Relaxed structures: Cs2SnGeI6

A uniaxial stress strained Cs2SnGeI6 along [100]. Positive strain is tensile. The atoms and the rest of the lattice relaxed, so that the only stress is the imposed one.

Cs2SnGeI6 (P4/m), -1% uniaxial strain along [100], relaxed in PBEsol (VASP):
{"group": "P2/m", "cell": {"a": 8.298, "b": 6.111, "c": 8.425, "beta": 90.05}, "sites": [["Cs", "1c", 0, 0, 0.5], ["Cs", "1d", 0.5, 0, 0], ["Ge", "1b", 0, 0.5, 0], ["I", "1a", 0, 0, 0], ["I", "1g", 0.5, 0, 0.5], ["I", "2n", 0.1988, 0.5, 0.7132], ["I", "2n", 0.2888, 0.5, 0.1991], ["Sn", "1h", 0.5, 0.5, 0.5]]}

Cs2SnGeI6 (P4/m), -2% uniaxial strain along [100], relaxed in PBEsol (VASP):
{"group": "P2/m", "cell": {"a": 8.214, "b": 6.12, "c": 8.467, "beta": 90.1}, "sites": [["Cs", "1c", 0, 0, 0.5], ["Cs", "1d", 0.5, 0, 0], ["Ge", "1b", 0, 0.5, 0], ["I", "1a", 0, 0, 0], ["I", "1g", 0.5, 0, 0.5], ["I", "2n", 0.1967, 0.5, 0.7123], ["I", "2n", 0.2917, 0.5, 0.1973], ["Sn", "1h", 0.5, 0.5, 0.5]]}

Cs2SnGeI6 (P4/m), -3% uniaxial strain along [100], relaxed in PBEsol (VASP):
{"group": "P2/m", "cell": {"a": 8.13, "b": 6.13, "c": 8.51, "beta": 90.16}, "sites": [["Cs", "1c", 0, 0, 0.5], ["Cs", "1d", 0.5, 0, 0], ["Ge", "1b", 0, 0.5, 0], ["I", "1a", 0, 0, 0], ["I", "1g", 0.5, 0, 0.5], ["I", "2n", 0.1945, 0.5, 0.7116], ["I", "2n", 0.2946, 0.5, 0.1957], ["Sn", "1h", 0.5, 0.5, 0.5]]}

Cs2SnGeI6 (P4/m), -3% uniaxial strain along [100], other dimensions held, relaxed in PBEsol (VASP):
{"group": "P2/m", "cell": {"a": 8.13, "b": 6.102, "c": 8.381, "beta": 90.0}, "sites": [["Cs", "1c", 0, 0, 0.5], ["Cs", "1d", 0.5, 0, 0], ["Ge", "1b", 0, 0.5, 0], ["I", "1a", 0, 0, 0], ["I", "1g", 0.5, 0, 0.5], ["I", "2n", 0.1922, 0.5, 0.2918], ["I", "2n", 0.2958, 0.5, 0.8065], ["Sn", "1h", 0.5, 0.5, 0.5]]}
